Si8C6SnGe (Pm)

Si8C6SnGe was built from Si4C3Ge (Pm; itself made from SiC by substitution) by replacing 50% of the Ge by Sn in an ordered pattern.

We optimised the atoms and lattice with plane-wave r2SCAN in VASP, keeping the symmetry. For comparison we relaxed it with the machine-learned potential PET-OMat-S.

Computing times, on virtual CPUs of a shared Intel Xeon server
Method | k-points | One run
r2SCAN (VASP) | 5×10×3 | not given
r2SCAN (GPAW) | 5×10×3 | 2.9 min on 8 CPUs
SCAN (GPAW) | 5×10×3 | 3.4 min on 8 CPUs
PET-OMat-S | n/a | under 1 s on 1 CPU
One run is the wall time to compute the 16-atom cell from scratch, at fixed geometry with those k-points, plus any analysis of its bands, orbitals and charges, which differs between methods.

The formation energy's elemental references include diamond-cubic C. The density of states is a broadened average over interpolated bands, and can be 20% or more from the value at the Fermi level itself.

Property | r2SCAN | PET-OMat-S
Formation energy (eV/atom) | 0.171 | 0.191
Volume per atom (Å³) | 12.74 | 12.95
Density of states within 0.4 eV of E_F (states/eV per atom) | 0.14 | n/a

It has no band gap in r2SCAN. The tight-binding model GFN1-xTB has no result, as it failed a test of convergence.

At 0 K, PET-OMat-S finds it unstable, with imaginary vibration at the zone centre (down to 27i cm⁻¹). In r2SCAN it is unstable against its elements.

The crystal is monoclinic (Pm). Its primitive cell in extended XYZ format, in Å:
16
Lattice="-6.7898 0 0.0737 0 -3.1684 0 3.2901 0 9.4382" pbc="T T T"
C 3.178 0 9.196
C -1.692 -1.584 7.383
C 0.068 0 9.419
C -1.499 -1.584 2.232
C -0.276 0 4.983
C 1.484 -1.584 7.103
Si -0.35 -1.584 3.892
Si 1.326 0 6.035
Si -3.601 -1.584 8.201
Si -5.108 0 0.548
Si -2.986 -1.584 3.332
Si -1.645 0 6.329
Si 0.012 -1.584 8.351
Si -1.571 0 1.089
Sn -5.208 -1.584 2.465
Ge -3.445 0 4.939